Relaxed structures: InGaAl2Sb4

A uniaxial stress strained InGaAl2Sb4 along [001]. Positive strain is tensile. Indices refer to the conventional cell of the ordered crystal (Cm). On the hexagonal axes of the simpler crystal in which Ga and In aren't told apart, [001] is of the type <10-10>. The atoms and the rest of the lattice relaxed, so that the only stress is the imposed one.

InGaAl2Sb4 (Cm), -1% uniaxial strain along [001], relaxed in PBEsol (Quantum ESPRESSO):
{"group": "Cm", "cell": {"a": 14.613, "b": 4.421, "c": 7.558, "beta": 100.13}, "sites": [["Al", "2a", 0.0024, 0, 0.0056], ["Al", "2a", 0.4985, 0, 0.4954], ["Ga", "2a", 0.25, 0.5, 0.2509], ["In", "2a", 0.2488, 0, 0.7497], ["Sb", "2a", 0.0535, 0, 0.6838], ["Sb", "2a", 0.0656, 0.5, 0.1879], ["Sb", "2a", 0.3135, 0, 0.4243], ["Sb", "2a", 0.3178, 0.5, 0.9523]]}

InGaAl2Sb4 (Cm), -0.5% uniaxial strain along [001], relaxed in PBEsol (Quantum ESPRESSO):
{"group": "Cm", "cell": {"a": 14.597, "b": 4.413, "c": 7.596, "beta": 100.07}, "sites": [["Al", "2a", 0.0024, 0, 0.0053], ["Al", "2a", 0.4986, 0, 0.4953], ["Ga", "2a", 0.25, 0.5, 0.2507], ["In", "2a", 0.249, 0, 0.7493], ["Sb", "2a", 0.0534, 0, 0.6841], ["Sb", "2a", 0.0654, 0.5, 0.1881], ["Sb", "2a", 0.3134, 0, 0.4246], ["Sb", "2a", 0.3177, 0.5, 0.9526]]}

InGaAl2Sb4 (Cm), +0.5% uniaxial strain along [001], relaxed in PBEsol (Quantum ESPRESSO):
{"group": "Cm", "cell": {"a": 14.564, "b": 4.398, "c": 7.672, "beta": 99.95}, "sites": [["Al", "2a", 0.0011, 0.5, 0.5048], ["Al", "2a", 0.4975, 0.5, 0.9952], ["Ga", "2a", 0.2498, 0, 0.75], ["In", "2a", 0.2507, 0.5, 0.2513], ["Sb", "2a", 0.1826, 0, 0.047], ["Sb", "2a", 0.1867, 0.5, 0.575], ["Sb", "2a", 0.4349, 0, 0.8114], ["Sb", "2a", 0.4467, 0.5, 0.3151]]}

InGaAl2Sb4 (Cm), +1% uniaxial strain along [001], relaxed in PBEsol (Quantum ESPRESSO):
{"group": "Cm", "cell": {"a": 14.547, "b": 4.391, "c": 7.71, "beta": 99.9}, "sites": [["Al", "2a", 0.001, 0.5, 0.5049], ["Al", "2a", 0.4974, 0.5, 0.9955], ["Ga", "2a", 0.2498, 0, 0.7502], ["In", "2a", 0.2505, 0.5, 0.2517], ["Sb", "2a", 0.1827, 0, 0.0468], ["Sb", "2a", 0.1868, 0.5, 0.5749], ["Sb", "2a", 0.435, 0, 0.8111], ["Sb", "2a", 0.4467, 0.5, 0.3148]]}

InGaAl2Sb4 (Cm), +1% uniaxial strain along [001], other dimensions held, relaxed in PBEsol (Quantum ESPRESSO):
{"group": "Cm", "cell": {"a": 14.585, "b": 4.406, "c": 7.71, "beta": 100.11}, "sites": [["Al", "2a", 0.001, 0.5, 0.5049], ["Al", "2a", 0.4975, 0.5, 0.9955], ["Ga", "2a", 0.2498, 0, 0.7502], ["In", "2a", 0.2505, 0.5, 0.2516], ["Sb", "2a", 0.1827, 0, 0.0469], ["Sb", "2a", 0.1868, 0.5, 0.5748], ["Sb", "2a", 0.435, 0, 0.8112], ["Sb", "2a", 0.4467, 0.5, 0.3149]]}
